Mn2Hf3Si4 (C2/m)

Mn2Hf3Si4 was derived from Fe2Hf3Si4 (C2/m) by replacing Fe by Mn.

r2SCAN: meta-GGA DFT (VASP), gave the structure
PBEsol: plane-wave DFT (Quantum ESPRESSO), relaxed for itself
PET-OMat-S: machine-learned potential, relaxed for itself

Computing times, on virtual CPUs of a shared Intel Xeon server
Method | k-points | One run
r2SCAN (VASP) | 9×9×5 | not given
r2SCAN (GPAW) | 9×9×5 | 5.1 min on 8 CPUs
PBEsol (Quantum ESPRESSO) | 9×9×5 | not given
OFR2 (VASP) | 9×9×5 | not given
PET-OMat-S | n/a | under 1 s on 1 CPU
PBEsol+DMFT (w2dynamics) | 10×10×6 | not given
One run is the wall time to compute the 9-atom cell from scratch, at fixed geometry with those k-points, plus any analysis of its bands, orbitals and charges, which differs between methods. DMFT's k-points and times are for primitive cells, which can have fewer atoms, and one run covers its bands and all the iterations of its loop.

The properties listed below are for a state with no moment on Mn. The formation energy's elemental references include antiferromagnetic fcc Mn. The density of states is a broadened average over interpolated bands, and can be 20% or more from the value at the Fermi level itself.

The crystal is monoclinic (C2/m). Its primitive cell in extended XYZ format, in Å:
9
Lattice="4.8207 -1.9909 -0.043 4.8207 1.9909 -0.043 -2.4439 0 7.0971" pbc="T T T"
Si -0.113 0 2.883
Si 7.311 0 4.128
Si 0.47 0 6.541
Si 6.727 0 0.471
Mn 1.528 0 4.548
Mn 5.67 0 2.463
Hf 0 0 0
Hf 2.815 0 2.16
Hf 4.383 0 4.852

Property | Method and value
Formation energy (eV/atom) | r2SCAN gives −0.582, PBEsol gives −0.722, PET-OMat-S gives −0.648
Volume per atom (Å³) | r2SCAN gives 15.09, PBEsol gives 14.94, PET-OMat-S gives 15.33
Bulk modulus (GPa) | PET-OMat-S gives 163
Density of states at E_F (states/eV per atom) | r2SCAN gives 0.48, PBEsol gives 0.54

It has no band gap in r2SCAN, and the states at the Fermi level are mainly Mn d and Hf d. Dynamical mean-field theory (PBEsol+DMFT in w2dynamics; U = 6 eV and J = 0.76 eV on Mn d) describes the paramagnet at 600 K. Such results depend on U and J. The paramagnet is a Fermi liquid. It has a mass enhancement of 1.3 and no large unscreened d moment.

At 0 K, PET-OMat-S finds no imaginary vibration in a supercell of 72 atoms.